Relaxed structures: TiMoN2O2

Films of TiMoN2O2 with (001) faces were cut to different thicknesses. Each has the bulk's composition, and bare surfaces. Indices refer to the conventional cell of the ordered crystal (C2/m). The in-plane lattice was held at the bulk's, and all atoms relaxed.

The (001) surface of TiMoN2O2 (C2/m), 6.3 Å film, relaxed in PBEsol (VASP):
12
Lattice="6.6121 -0.0002 0 -1.0474 3.5715 0 0 0 17.5146" pbc="T T F"
N 3.298 0.967 6.481
N 0.577 2.109 6.492
O 4.516 3.264 6.635
Mo 2.179 2.578 6.897
Ti 5.233 1.535 6.96
O 2.157 2.572 8.74
O 5.267 1.545 8.774
Mo 5.245 1.538 10.618
Ti 2.191 2.582 10.555
O 2.907 0.853 10.879
N 0.235 2.008 11.022
N 4.125 3.149 11.034

The (001) surface of TiMoN2O2 (C2/m), 12.6 Å film, relaxed in PBEsol (VASP):
24
Lattice="6.6121 -0.0002 0 -1.0474 3.5715 0 0 0 23.8157" pbc="T T F"
N 3.325 0.975 6.448
N 0.572 2.107 6.47
O 4.535 3.269 6.7
Mo 2.181 2.579 6.876
Ti 5.241 1.537 6.969
O 2.153 2.571 8.695
O 5.284 1.55 8.817
O 3.089 0.906 10.622
Ti 2.292 2.612 10.552
Mo 5.36 1.572 10.654
N 0.391 2.054 10.985
N 4.257 3.188 11.014
N 5.025 1.474 12.801
N 2.279 2.608 12.831
O 0.629 0.185 13.194
Mo 3.922 3.09 13.161
Ti 0.379 2.05 13.264
O 3.999 3.112 14.999
O 0.517 2.091 15.12
Ti 4.041 3.125 16.846
Mo 0.49 2.083 16.94
O 4.748 1.392 17.115
N 2.098 2.555 17.345
N 0.393 0.115 17.368

The (001) surface of TiMoN2O2 (C2/m), 18.9 Å film, relaxed in PBEsol (VASP):
36
Lattice="6.6121 -0.0002 0 -1.0474 3.5715 0 0 0 30.1167" pbc="T T F"
N 3.339 0.979 6.445
N 0.585 2.111 6.466
O 4.546 3.273 6.698
Mo 2.194 2.583 6.874
Ti 5.256 1.541 6.965
O 2.164 2.574 8.692
O 5.302 1.555 8.813
O 3.107 0.911 10.616
Ti 2.309 2.617 10.551
Mo 5.371 1.575 10.65
N 0.406 2.059 10.992
N 4.273 3.193 11.004
N 5.043 1.479 12.791
N 2.288 2.61 12.816
O 0.647 0.19 13.232
Ti 0.39 2.054 13.224
Mo 3.931 3.092 13.176
O 3.99 3.11 14.983
O 0.54 2.098 15.134
O 4.93 1.446 16.884
Mo 0.599 2.115 16.94
Ti 4.14 3.153 16.893
N 0.534 0.157 17.326
N 2.242 2.597 17.301
N 0.257 2.015 19.113
N 4.123 3.149 19.125
Mo 0.206 0.06 19.466
O 2.471 0.725 19.501
Ti 2.22 2.591 19.566
O 0.275 0.081 21.304
O 2.366 2.633 21.425
Ti 0.322 0.094 23.152
Mo 2.336 2.624 23.243
O -0.016 1.935 23.419
N 2.238 0.656 23.671
N 3.945 3.096 23.651
